Crystal record: Sc4V3FeO12 (P-1)

This crystal was modelled from ScVO3 (Pnma) by replacing 25% of the V by Fe in an ordered pattern.

Structure relaxed by r2SCAN in our DFT code. Relaxed separately: PBEsol (our DFT code).

Computing times, on virtual CPUs of a shared AMD EPYC server
Method | k-points | One run
r2SCAN (our DFT code) | 6×5×7 | 1.9 min on 6 CPUs
PBEsol (our DFT code) | 6×5×7 | 2.8 min on 2 CPUs
r2SCAN (our DFT code, second run) | 6×5×7 | 2.5 min on 8 CPUs
HSE06 (our DFT code) | 6×5×7 | 3.6 min on 16 CPUs
One run is the wall time to compute the 20-atom cell from scratch, at fixed geometry with those k-points, plus any analysis of its bands, orbitals and charges, which differs between methods.

r2SCAN tends to overstate a metal's moments. r2SCAN often misses the gap of magnetic compounds like this one. The density of states is a broadened average over interpolated bands, and can be 20% or more from the value at the Fermi level itself. Bulk Sc4V3FeO12 was computed with parallel spins. At its relaxed geometry under PBEsol, the lower of two antiparallel starts ends about 30 meV per magnetic atom higher, and no other order was tried. That test may not hold for r2SCAN, which finds much larger moments.

The crystal is triclinic (P-1). Its primitive cell in extended XYZ format, in Å:
20
Lattice="-0.0046 0.0184 5.4053 7.5057 -0.0053 -0.0046 -0.0029 5.04 0.017" pbc="T T T"
O 1.904 3.245 2.361
O 5.595 1.808 3.056
O 5.597 0.725 0.348
O 1.901 4.329 5.07
O 4.281 3.465 1.004
O 3.217 1.588 4.414
O 3.231 0.947 1.707
O 4.267 4.107 3.71
O 6.944 4.103 3.719
O 0.554 0.95 1.698
O 0.538 1.622 4.381
O 6.96 3.431 1.037
Sc 1.876 2.39 0.399
Sc 5.623 2.663 5.019
Sc 5.62 4.937 2.33
Sc 1.878 0.117 3.088
Fe 0 0 0
V -0.004 2.529 2.711
V 3.749 2.527 2.709
V 3.753 -0.003 -0.002

Method | Formation energy (eV/atom) | Spin moment per atom (μB) | Volume per atom (Å³) | Density of states within 0.4 eV of E_F (states/eV per atom)
r2SCAN | −3.086 | 0.52 | 10.22 | 0.33
PBEsol | n/a | 0.25 | n/a | 0.47

It has no band gap in r2SCAN, and the states at the Fermi level are mainly V d and Fe d. GAM in the program VASP disagrees on the density of states within 0.4 eV of E_F, giving 0.61 states/eV per atom. PBEsol+DMFT in the program w2dynamics has no result, as it moved more charge than its fixed density allows.